Relaxed structures: Pt2Si3

The amount of Fe in Pt2Si3 was varied, by putting it in place of one Si atom (6-fold site) in cells of 40 and 10 atoms. In each cell the atoms and the lattice relaxed.

Pt2Si3 (P63/mmc), relaxed in MS2 (VASP):
{"group": "P6_3/mmc", "cell": {"a": 3.902, "c": 11.952}, "sites": [["Pt", "4f", "1/3", "2/3", 0.1375], ["Si", "2b", 0, 0, 0.25], ["Si", "4f", "1/3", "2/3", 0.5659]]}

Fe substituting for Si (6-fold site) in Pt2Si3 (P63/mmc), 4.17% Fe, spin-polarized, relaxed in r2SCAN (our DFT code):
{"group": "P-6m2", "cell": {"a": 7.812, "c": 12.04}, "sites": [["Fe", "1a", 0, 0, 0], ["Pt", "2h", "1/3", "2/3", 0.3895], ["Pt", "2i", "2/3", "1/3", 0.1127], ["Pt", "6n", 0.1699, 0.3399, 0.1137], ["Pt", "6n", 0.3332, 0.1666, 0.3863], ["Si", "1b", 0, 0, 0.5], ["Si", "2h", "1/3", "2/3", 0.1897], ["Si", "2i", "2/3", "1/3", 0.313], ["Si", "3j", 0.0005, 0.5002, 0], ["Si", "3k", 0.5012, 0.0023, 0.5], ["Si", "6n", 0.1674, 0.3349, 0.314], ["Si", "6n", 0.33, 0.165, 0.1827]]}

Fe substituting for Si (6-fold site) in Pt2Si3 (P63/mmc), 4.17% Fe, spin-polarized, relaxed in PBEsol (our DFT code):
{"group": "P-6m2", "cell": {"a": 7.799, "c": 11.989}, "sites": [["Fe", "1a", 0, 0, 0], ["Pt", "2h", "1/3", "2/3", 0.3897], ["Pt", "2i", "2/3", "1/3", 0.1124], ["Pt", "6n", 0.1694, 0.3389, 0.1131], ["Pt", "6n", 0.333, 0.1665, 0.3866], ["Si", "1b", 0, 0, 0.5], ["Si", "2h", "1/3", "2/3", 0.1878], ["Si", "2i", "2/3", "1/3", 0.3139], ["Si", "3j", 0.5001, 0.0001, 0], ["Si", "3k", 0.5011, 0.0023, 0.5], ["Si", "6n", 0.1675, 0.3349, 0.3148], ["Si", "6n", 0.3299, 0.1649, 0.1814]]}

Fe substituting for Si (6-fold site) in Pt2Si3 (P63/mmc), 4.17% Fe, spin-polarized, relaxed in HSE12s (our DFT code):
{"group": "P-6m2", "cell": {"a": 7.779, "c": 12.0}, "sites": [["Fe", "1a", 0, 0, 0], ["Pt", "2h", "1/3", "2/3", 0.39], ["Pt", "2i", "2/3", "1/3", 0.1126], ["Pt", "6n", 0.1709, 0.3419, 0.1139], ["Pt", "6n", 0.3332, 0.1666, 0.3866], ["Si", "1b", 0, 0, 0.5], ["Si", "2h", "1/3", "2/3", 0.1912], ["Si", "2i", "2/3", "1/3", 0.3129], ["Si", "3j", 0.0002, 0.5001, 0], ["Si", "3k", 0.5013, 0.0026, 0.5], ["Si", "6n", 0.1674, 0.3347, 0.3142], ["Si", "6n", 0.33, 0.165, 0.1828]]}

Fe substituting for Si (6-fold site) in Pt2Si3 (P63/mmc), 4.17% Fe, spin-polarized, relaxed in HSE06 (our DFT code):
{"group": "P-6m2", "cell": {"a": 7.793, "c": 12.014}, "sites": [["Fe", "1a", 0, 0, 0], ["Pt", "2h", "1/3", "2/3", 0.39], ["Pt", "2i", "2/3", "1/3", 0.1125], ["Pt", "6n", 0.1708, 0.3415, 0.1137], ["Pt", "6n", 0.3332, 0.1666, 0.3866], ["Si", "1b", 0, 0, 0.5], ["Si", "2h", "1/3", "2/3", 0.1907], ["Si", "2i", "2/3", "1/3", 0.3131], ["Si", "3j", 0.0002, 0.5001, 0], ["Si", "3k", 0.5014, 0.0027, 0.5], ["Si", "6n", 0.1674, 0.3349, 0.3143], ["Si", "6n", 0.3299, 0.165, 0.1826]]}

Fe substituting for Si (6-fold site) in Pt2Si3 (P63/mmc), 16.7% Fe, spin-polarized, relaxed in r2SCAN (our DFT code):
10
Lattice="3.9136 0 0 -1.9568 3.3893 0 0 0 12.0123" pbc="T T T"
Si 1.957 1.13 0.849
Pt 0 2.26 1.627
Fe 0 0 3.003
Pt 0 2.26 4.379
Si 1.957 1.13 5.157
Si 0 2.26 6.759
Pt 1.957 1.13 7.646
Si 0 0 9.009
Pt 1.957 1.13 10.373
Si 0 2.26 11.259

Fe substituting for Si (6-fold site) in Pt2Si3 (P63/mmc), 16.7% Fe, spin-polarized, relaxed in PBEsol (our DFT code):
10
Lattice="3.9079 0 0 -1.954 3.3843 0 0 0 11.9074" pbc="T T T"
Si 1.954 1.128 0.88
Pt 0 2.256 1.622
Fe 0 0 2.977
Pt 0 2.256 4.331
Si 1.954 1.128 5.074
Si 0 2.256 6.71
Pt 1.954 1.128 7.574
Si 0 0 8.931
Pt 1.954 1.128 10.287
Si 0 2.256 11.151

Fe substituting for Si (6-fold site) in Pt2Si3 (P63/mmc), 16.7% Fe, spin-polarized, relaxed in MS2 (VASP):
10
Lattice="3.9004 0 0 -1.9502 3.3779 0 0 0 11.9374" pbc="T T T"
Si 1.95 1.126 0.864
Pt 0 2.252 1.631
Fe 0 0 2.984
Pt 0 2.252 4.338
Si 1.95 1.126 5.105
Si 0 2.252 6.722
Pt 1.95 1.126 7.603
Si 0 0 8.953
Pt 1.95 1.126 10.303
Si 0 2.252 11.184

Fe substituting for Si (6-fold site) in Pt2Si3 (P63/mmc), 16.7% Fe, spin-polarized, relaxed in HSE12s (our DFT code):
10
Lattice="3.9036 0 0 -1.9518 3.3806 0 0 0 12.0317" pbc="T T T"
Si 1.952 1.127 0.821
Pt 0 2.254 1.615
Fe 0 0 3.008
Pt 0 2.254 4.401
Si 1.952 1.127 5.194
Si 0 2.254 6.774
Pt 1.952 1.127 7.67
Si 0 0 9.024
Pt 1.952 1.127 10.377
Si 0 2.254 11.273

Fe substituting for Si (6-fold site) in Pt2Si3 (P63/mmc), 16.7% Fe, spin-polarized, relaxed in HSE06 (our DFT code):
10
Lattice="3.9057 0 0 -1.9528 3.3824 0 0 0 12.028" pbc="T T T"
Si 1.953 1.127 0.835
Pt 0 2.255 1.622
Fe 0 0 3.007
Pt 0 2.255 4.392
Si 1.953 1.127 5.179
Si 0 2.255 6.769
Pt 1.953 1.127 7.664
Si 0 0 9.021
Pt 1.953 1.127 10.378
Si 0 2.255 11.272
